Relaxed structures: Na2PdH4

In Na2PdH4, every Na atom was replaced by Li or Cs. Each began in the structure of Na2PdH4, and the atoms and the lattice relaxed within its symmetry.

Na2PdH4 (I4/mmm), relaxed in r2SCAN (VASP):
{"group": "I4/mmm", "cell": {"a": 5.253, "c": 6.496}, "sites": [["H", "8h", 0.221, 0.221, 0], ["Na", "4d", 0, 0.5, 0.25], ["Pd", "2a", 0, 0, 0]]}

Li2PdH4 (I4/mmm), relaxed in HSE06 (VASP):
{"group": "I4/mmm", "cell": {"a": 4.828, "c": 5.616}, "sites": [["H", "8h", 0.2392, 0.2392, 0], ["Li", "4d", 0, 0.5, 0.25], ["Pd", "2a", 0, 0, 0]]}

Li2PdH4 (I4/mmm), relaxed in r2SCAN (VASP):
{"group": "I4/mmm", "cell": {"a": 4.809, "c": 5.612}, "sites": [["H", "8h", 0.2403, 0.2403, 0], ["Li", "4d", 0, 0.5, 0.25], ["Pd", "2a", 0, 0, 0]]}
